Tetragonal PtPdSi from first principles

PtPdSi was built from PtNiSi (I-4m2; itself made from Pt2Si by substitution) by replacing Ni by Pd.

We optimised the atoms and lattice with plane-wave PBEsol in GPAW, keeping the symmetry.

Computing times, on virtual CPUs of a shared Intel Xeon (Granite Rapids) server
Method | k-points | One run
PBEsol (GPAW) | 13×13×13 | 2.8 min on 2 CPUs
r2SCAN (our DFT code) | 13×13×13 | not given
One run is the wall time to compute the 3-atom cell from scratch, at fixed geometry with those k-points, plus any analysis of its bands, orbitals and charges, which differs between methods.

The density of states is a broadened average over interpolated bands, and can be 20% or more from the value at the Fermi level itself. The Fermi velocity is from interpolated bands, which at times puts it 10 to 20% too low.

data_PtPdSi
_symmetry_space_group_name_H-M 'I-4m2'
_symmetry_Int_Tables_number 119
_cell_length_a 4.043
_cell_length_b 4.043
_cell_length_c 5.594
_cell_angle_alpha 90
_cell_angle_beta 90
_cell_angle_gamma 90
loop_
_atom_site_label
_atom_site_fract_x
_atom_site_fract_y
_atom_site_fract_z
Si1 0 0 0
Pd1 0.5 0 0.25
Pt1 0 0.5 0.25

Method | Formation energy (eV/atom) | Volume per atom (Å³) | Density of states at E_F (states/eV per atom) | Mean Fermi velocity (10⁵ m/s)
PBEsol | −0.701 | 15.24 | 0.43 | 6.8

It has no band gap in PBEsol.

At 0 K, PBEsol in our DFT code finds no imaginary vibration at the zone centre. The machine-learned potential PET-OMat-S relaxes the crystal into a higher symmetry, or very nearly so.